Computed properties of W3GeSi5 (I4mm)

The starting structure is that of WSi2 (I4/mmm), with 1/6 of the Si replaced by Ge in one ordered arrangement.

Method
r2SCAN: meta-GGA DFT (VASP), gave the structure
PBEsol: plane-wave DFT (VASP), relaxed for itself
SevenNet-l3i5: machine-learned potential, relaxed for itself

Computing times, on virtual CPUs of a shared Intel Xeon server
Method | k-points | One run
r2SCAN (VASP) | 9×9×9 | 3.5 min on 2 CPUs
PBEsol (VASP) | 9×9×9 | 2.8 min on 1 CPU
MVS (VASP) | 9×9×9 | 2.6 min on 2 CPUs
r2SCAN+rVV10 (VASP) | 9×9×9 | 4.8 min on 1 CPU
HSE06 (VASP) | 10×10×10 | 2.1 h on 16 CPUs
SevenNet-l3i5 | n/a | under 1 s on 1 CPU
One run is the wall time to compute the 9-atom cell from scratch, at fixed geometry with those k-points, plus any analysis of its bands, orbitals and charges, which differs between methods. HSE06 (VASP) takes its exact exchange from every second k-point along each axis.

The density of states is a broadened average over interpolated bands, and can be 20% or more from the value at the Fermi level itself.

Properties
Method | Formation energy (eV/atom) | Volume per atom (Å³) | Bulk modulus (GPa) | Density of states at E_F (states/eV per atom)
r2SCAN | −0.221 | 13.70 | n/a | 0.08
PBEsol | −0.366 | 13.64 | n/a | 0.10
SevenNet-l3i5 | −0.279 | 14.02 | 216 | n/a

It has no band gap in r2SCAN, and the states at the Fermi level are mainly W d. It has none in HSE06 either.

Stability
At 0 K, SevenNet-l3i5 finds no imaginary vibration in a supercell of 36 atoms.

Structure
The crystal is tetragonal (I4mm). Its primitive cell in POSCAR format:
W3GeSi5
1.0
0 -3.2325 0
-3.2325 0 0
1.6162 -1.6162 -11.8021
Si Ge W
5 1 3
Direct
0.8901 0.1099 0.2199
0.2191 0.7809 0.5618
0.1105 0.8895 0.7789
0.5546 0.4454 0.8908
0.4457 0.5543 0.1086
0.7787 0.2213 0.4426
0.0005 0.9995 0.999
0.3357 0.6643 0.3287
0.6652 0.3348 0.6697